Relaxed structures: HfZr11Al12

A second Hf atom was put on Zr sites at different distances from the first, in Hf-doped ZrAl. All runs used one cell of 24 atoms, in which the atoms and the lattice relaxed.

HfZr11Al12 (Imm2), relaxed in r2SCAN:
{"group": "Imm2", "cell": {"a": 8.546, "b": 10.079, "c": 10.896}, "sites": [["Al", "2a", 0, 0, 0.9458], ["Al", "2b", 0, 0.5, 0.4461], ["Al", "4c", 0.2496, 0, 0.804], ["Al", "4d", 0, 0.1667, 0.4458], ["Al", "4d", 0, 0.3352, 0.946], ["Al", "8e", 0.2496, 0.335, 0.804], ["Hf", "2b", 0, 0.5, 0.7139], ["Zr", "2a", 0, 0, 0.2153], ["Zr", "4c", 0.2488, 0, 0.5352], ["Zr", "4d", 0, 0.1688, 0.7157], ["Zr", "4d", 0, 0.3329, 0.2161], ["Zr", "8e", 0.2499, 0.3333, 0.5343]]}

HfZr11Al12 (Imm2), relaxed in PBEsol:
{"group": "Imm2", "cell": {"a": 8.52, "b": 9.947, "c": 10.843}, "sites": [["Al", "2a", 0, 0, 0.1961], ["Al", "2b", 0, 0.5, 0.696], ["Al", "4c", 0.2495, 0, 0.0537], ["Al", "4d", 0, 0.1666, 0.696], ["Al", "4d", 0, 0.3347, 0.1963], ["Al", "8e", 0.2497, 0.3348, 0.0538], ["Hf", "2b", 0, 0.5, 0.9627], ["Zr", "2a", 0, 0, 0.4643], ["Zr", "4c", 0.249, 0, 0.7862], ["Zr", "4d", 0, 0.1687, 0.9645], ["Zr", "4d", 0, 0.333, 0.465], ["Zr", "8e", 0.2497, 0.3334, 0.7855]]}

HfZr5Al6 (Imm2), close pair, relaxed in r2SCAN:
{"group": "Imm2", "cell": {"a": 8.545, "b": 10.051, "c": 10.888}, "sites": [["Al", "2a", 0, 0, 0.4456], ["Al", "2b", 0, 0.5, 0.946], ["Al", "4c", 0.2493, 0.5, 0.804], ["Al", "4d", 0, 0.1685, 0.9458], ["Al", "4d", 0, 0.3334, 0.4459], ["Al", "8e", 0.2492, 0.1683, 0.804], ["Hf", "4d", 0, 0.3356, 0.7139], ["Zr", "2a", 0, 0, 0.7156], ["Zr", "2b", 0, 0.5, 0.2165], ["Zr", "4c", 0.2498, 0.5, 0.5344], ["Zr", "4d", 0, 0.1663, 0.2158], ["Zr", "8e", 0.2487, 0.1666, 0.5352]]}

HfZr5Al6 (started in Imm2), close pair, relaxed in PBEsol:
{"group": "Cm", "cell": {"a": 14.692, "b": 8.52, "c": 9.919, "beta": 132.46}, "sites": [["Al", "2a", 0.0536, 0, 0.0953], ["Al", "2a", 0.0538, 0, 0.4274], ["Al", "2a", 0.0538, 0, 0.7636], ["Al", "2a", 0.0542, 0.5, 0.0958], ["Al", "2a", 0.0542, 0.5, 0.7626], ["Al", "2a", 0.0542, 0.5, 0.4292], ["Al", "4b", 0.1961, 0.2494, 0.2377], ["Al", "4b", 0.1962, 0.2492, 0.906], ["Al", "4b", 0.1962, 0.2492, 0.5697], ["Hf", "2a", 0.2875, 0, 0.1646], ["Hf", "2a", 0.2875, 0, 0.4937], ["Zr", "2a", 0.2846, 0.5, 0.8263], ["Zr", "2a", 0.2853, 0.5, 0.4933], ["Zr", "2a", 0.2853, 0.5, 0.1606], ["Zr", "2a", 0.2856, 0, 0.8273], ["Zr", "4b", 0.4637, 0.2486, 0.1721], ["Zr", "4b", 0.4637, 0.2487, 0.8386], ["Zr", "4b", 0.4644, 0.2494, 0.5061]]}

HfZr5Al6 (C2/m), middle pair, relaxed in r2SCAN:
{"group": "C2/m", "cell": {"a": 13.84, "b": 10.053, "c": 8.544, "beta": 128.12}, "sites": [["Al", "4i", 0.0708, 0, 0.4462], ["Al", "4i", 0.0711, 0, 0.9456], ["Al", "8j", 0.0708, 0.3349, 0.9454], ["Al", "8j", 0.071, 0.3368, 0.4464], ["Hf", "4i", 0.1619, 0.5, 0.7882], ["Zr", "4i", 0.1605, 0.5, 0.2842], ["Zr", "8j", 0.1589, 0.1671, 0.2838], ["Zr", "8j", 0.1594, 0.1688, 0.7845]]}

HfZr5Al6 (started in C2/m), middle pair, relaxed in PBEsol:
{"group": "Cm", "cell": {"a": 13.786, "b": 9.92, "c": 8.52, "beta": 128.17}, "sites": [["Al", "2a", 0.2622, 0.5, 0.3034], ["Al", "2a", 0.2623, 0.5, 0.8045], ["Al", "2a", 0.4043, 0.5, 0.6955], ["Al", "2a", 0.4044, 0.5, 0.1966], ["Al", "4b", 0.2621, 0.1637, 0.3034], ["Al", "4b", 0.2624, 0.1652, 0.8044], ["Al", "4b", 0.4043, 0.1653, 0.6956], ["Al", "4b", 0.4046, 0.1637, 0.1966], ["Hf", "2a", 0.1702, 0, 0.9607], ["Hf", "2a", 0.4965, 0, 0.5393], ["Zr", "2a", 0.1719, 0, 0.4647], ["Zr", "2a", 0.4948, 0, 0.0353], ["Zr", "4b", 0.1727, 0.3313, 0.9641], ["Zr", "4b", 0.1732, 0.333, 0.4652], ["Zr", "4b", 0.4934, 0.333, 0.0348], ["Zr", "4b", 0.4939, 0.3313, 0.5359]]}

HfZr5Al6 (Ima2), far pair, relaxed in r2SCAN:
{"group": "Ima2", "cell": {"a": 8.544, "b": 10.053, "c": 10.888}, "sites": [["Al", "4a", 0, 0, 0.446], ["Al", "4b", 0.25, 0.1666, 0.8045], ["Al", "4b", 0.25, 0.5019, 0.8042], ["Al", "4b", 0.25, 0.6685, 0.3039], ["Al", "8c", 0, 0.1684, 0.946], ["Hf", "4b", 0.25, 0.6662, 0.0356], ["Zr", "4a", 0, 0, 0.7156], ["Zr", "4b", 0.25, 0.1645, 0.5347], ["Zr", "4b", 0.25, 0.5017, 0.5339], ["Zr", "8c", 0.0011, 0.1666, 0.2148]]}

HfZr5Al6 (Ima2), far pair, relaxed in PBEsol:
{"group": "Ima2", "cell": {"a": 8.52, "b": 9.919, "c": 10.839}, "sites": [["Al", "4a", 0, 0, 0.6961], ["Al", "4b", 0.25, 0.1667, 0.0542], ["Al", "4b", 0.25, 0.5015, 0.0539], ["Al", "4b", 0.25, 0.6682, 0.5539], ["Al", "8c", 0.0002, 0.1682, 0.1962], ["Hf", "4b", 0.25, 0.6663, 0.2869], ["Zr", "4a", 0, 0, 0.9644], ["Zr", "4b", 0.25, 0.1646, 0.7858], ["Zr", "4b", 0.25, 0.5017, 0.7851], ["Zr", "8c", 0.0008, 0.1667, 0.4637]]}
